Crystal record: HfNbVWO8 (Pmmm)

HfNbVWO8 was derived from HfNb2TiO8 (Pmmm; itself made from NbO2 by substitution) by replacing 50% of the Nb by V in an ordered pattern, then replacing Ti by W.

How was it computed?
The DFT code relaxed the cell in PBEsol, with the DFT code's soft PAW datasets, plane waves to 420 eV, Gaussian smearing of 0.1 eV. That geometry also served for the hybrid HSE06 and r2SCAN. A copy was also relaxed with the machine-learned potential PET-OMat-S.

Computing times, on virtual CPUs of a shared Intel Xeon (Granite Rapids) server
Method | k-points | One run
PBEsol | 10×5×5 | 3.1 min on 2 CPUs
r2SCAN | 10×5×5 | 4.4 min on 2 CPUs
HSE06 | 5×3×3 | 9.5 min on 2 CPUs
PET-OMat-S | n/a | under 1 s on 1 CPU
One run is the wall time to compute the 12-atom cell from scratch, at fixed geometry with those k-points, plus any analysis of its bands, orbitals and charges, which differs between methods.

The density of states is a broadened average over interpolated bands, and can be 20% or more from the value at the Fermi level itself. Bulk HfNbVWO8 was computed with parallel spins. At its relaxed geometry under PBEsol, the lower of two antiparallel starts ends about 15 meV per magnetic atom higher, and no other order was tried.

What does the calculation predict?
Property | Method and value
Formation energy (eV/atom) | PBEsol gives −2.533
Spin moment per atom (μB) | PBEsol gives 0.18, HSE06 gives 0.27, r2SCAN gives 0.22
Volume per atom (Å³) | PBEsol gives 11.37, PET-OMat-S gives 12.14
Density of states within 0.4 eV of E_F (states/eV per atom) | PBEsol gives 0.52, r2SCAN gives 0.37

It has no band gap in PBEsol, and the states at the Fermi level are mainly V d and W d.

What is known of its stability?
At 0 K, PET-OMat-S finds it unstable, with imaginary vibration at the zone centre (down to 412i cm⁻¹).

Where are the atoms?
The crystal is orthorhombic (Pmmm). Its primitive cell in extended XYZ format, in Å:
12
Lattice="2.9849 0 0 0 6.7496 0 0 0 6.7738" pbc="T T T"
O 0 0 2.021
O 1.492 1.985 3.387
O 0 0 4.753
O 1.492 4.764 3.387
O 0 3.375 5.459
O 1.492 5.307 0
O 0 3.375 1.315
O 1.492 1.443 0
W 1.492 3.375 0
V 1.492 0 3.387
Nb 0 0 0
Hf 0 3.375 3.387